Relaxed structures: MgNi2Sn

In MgNi2Sn, every Sn atom was replaced by Zn or Ga. Each began in the structure of MgNi2Sn, and the atoms and the lattice relaxed within its symmetry.

MgNi2Sn (Fm-3m), relaxed in LDA (SIESTA):
{"group": "Fm-3m", "cell": {"a": 6.035}, "sites": [["Mg", "4b", 0, 0, 0.5], ["Ni", "8c", 0.25, 0.25, 0.25], ["Sn", "4a", 0, 0, 0]]}

MgNi2Zn (Fm-3m), unstable to distortion according to a learned potential, relaxed in PBEsol (VASP):
{"group": "Fm-3m", "cell": {"a": 5.825}, "sites": [["Mg", "4b", 0, 0, 0.5], ["Ni", "8c", 0.25, 0.25, 0.25], ["Zn", "4a", 0, 0, 0]]}

MgNi2Zn (Fm-3m), unstable to distortion according to a learned potential, relaxed in WC (GPAW):
{"group": "Fm-3m", "cell": {"a": 5.83}, "sites": [["Mg", "4b", 0, 0, 0.5], ["Ni", "8c", 0.25, 0.25, 0.25], ["Zn", "4a", 0, 0, 0]]}

MgNi2Zn (Fm-3m), unstable to distortion according to a learned potential, relaxed in r2SCAN (VASP):
{"group": "Fm-3m", "cell": {"a": 5.835}, "sites": [["Mg", "4b", 0, 0, 0.5], ["Ni", "8c", 0.25, 0.25, 0.25], ["Zn", "4a", 0, 0, 0]]}

MgNi2Zn (Fm-3m), unstable to distortion according to a learned potential, relaxed in LDA (SIESTA):
{"group": "Fm-3m", "cell": {"a": 5.731}, "sites": [["Mg", "4b", 0, 0, 0.5], ["Ni", "8c", 0.25, 0.25, 0.25], ["Zn", "4a", 0, 0, 0]]}

MgNi2Ga (Fm-3m), relaxed in PBEsol (VASP):
{"group": "Fm-3m", "cell": {"a": 5.841}, "sites": [["Ga", "4a", 0, 0, 0], ["Mg", "4b", 0, 0, 0.5], ["Ni", "8c", 0.25, 0.25, 0.25]]}

MgNi2Ga (Fm-3m), relaxed in WC (GPAW):
{"group": "Fm-3m", "cell": {"a": 5.859}, "sites": [["Ga", "4a", 0, 0, 0], ["Mg", "4b", 0, 0, 0.5], ["Ni", "8c", 0.25, 0.25, 0.25]]}

MgNi2Zn (Fm-3m), held on the lattice of MgNi2Sn, spin-polarized, relaxed in PBEsol (VASP):
{"group": "Fm-3m", "cell": {"a": 6.092}, "sites": [["Mg", "4b", 0, 0, 0.5], ["Ni", "8c", 0.25, 0.25, 0.25], ["Zn", "4a", 0, 0, 0]]}

MgNi2Zn (Fm-3m), held on the lattice of MgNi2Sn, spin-polarized, relaxed in WC (GPAW):
{"group": "Fm-3m", "cell": {"a": 6.099}, "sites": [["Mg", "4b", 0, 0, 0.5], ["Ni", "8c", 0.25, 0.25, 0.25], ["Zn", "4a", 0, 0, 0]]}

MgNi2Zn (Fm-3m), held on the lattice of MgNi2Sn, spin-polarized, relaxed in r2SCAN (VASP):
{"group": "Fm-3m", "cell": {"a": 6.109}, "sites": [["Mg", "4b", 0, 0, 0.5], ["Ni", "8c", 0.25, 0.25, 0.25], ["Zn", "4a", 0, 0, 0]]}

MgNi2Zn (Fm-3m), held on the lattice of MgNi2Sn, spin-polarized, relaxed in LDA (SIESTA):
{"group": "Fm-3m", "cell": {"a": 6.035}, "sites": [["Mg", "4b", 0, 0, 0.5], ["Ni", "8c", 0.25, 0.25, 0.25], ["Zn", "4a", 0, 0, 0]]}
